Relaxed structures: Bi2RuFeO6

Biaxial strain was applied to Bi2RuFeO6 in the (0001) plane. Positive strain is tensile. The atoms and the rest of the lattice relaxed, so that the only stress is the imposed one.

Bi2RuFeO6 (R3), -1.6% biaxial strain in the (0001) plane, spin-polarized, relaxed in PBE (VASP):
{"group": "R3", "cell": {"a": 5.574, "c": 14.2}, "sites": [["Bi", "3a", 0, 0, 0.5055], ["Bi", "3a", 0, 0, 0.9999], ["Fe", "3a", 0, 0, 0.7768], ["O", "9b", 0.0165, 0.4293, 0.045], ["O", "9b", 0.0172, 0.5922, 0.5473], ["Ru", "3a", 0, 0, 0.287]]}

Bi2RuFeO6 (R3), -0.8% biaxial strain in the (0001) plane, spin-polarized, relaxed in PBE (VASP):
{"group": "R3", "cell": {"a": 5.619, "c": 14.022}, "sites": [["Bi", "3a", 0, 0, 0.4937], ["Bi", "3a", 0, 0, 0.999], ["Fe", "3a", 0, 0, 0.2241], ["O", "9b", 0.0911, 0.7398, 0.7858], ["O", "9b", 0.0955, 0.3502, 0.2886], ["Ru", "3a", 0, 0, 0.7136]]}

Bi2RuFeO6 (R3), +0.8% biaxial strain in the (0001) plane, spin-polarized, relaxed in PBE (VASP):
{"group": "R3", "cell": {"a": 5.71, "c": 13.684}, "sites": [["Bi", "3a", 0, 0, 0.4923], ["Bi", "3a", 0, 0, 0.9971], ["Fe", "3a", 0, 0, 0.2257], ["O", "9b", 0.09, 0.7377, 0.7856], ["O", "9b", 0.0944, 0.3508, 0.2891], ["Ru", "3a", 0, 0, 0.7148]]}

Bi2RuFeO6 (R3), +1.6% biaxial strain in the (0001) plane, spin-polarized, relaxed in PBE (VASP):
{"group": "R3", "cell": {"a": 5.755, "c": 13.519}, "sites": [["Bi", "3a", 0, 0, 0.4915], ["Bi", "3a", 0, 0, 0.9961], ["Fe", "3a", 0, 0, 0.2265], ["O", "9b", 0.0892, 0.7369, 0.7855], ["O", "9b", 0.0934, 0.3507, 0.2894], ["Ru", "3a", 0, 0, 0.7151]]}

Bi2RuFeO6 (R3), +1.6% biaxial strain in the (0001) plane, other dimensions held, spin-polarized, relaxed in PBE (VASP):
{"group": "R3", "cell": {"a": 5.755, "c": 13.851}, "sites": [["Bi", "3a", 0, 0, 0.001], ["Bi", "3a", 0, 0, 0.4946], ["Fe", "3a", 0, 0, 0.2277], ["O", "9b", 0.0896, 0.7394, 0.7844], ["O", "9b", 0.0966, 0.3518, 0.288], ["Ru", "3a", 0, 0, 0.7134]]}
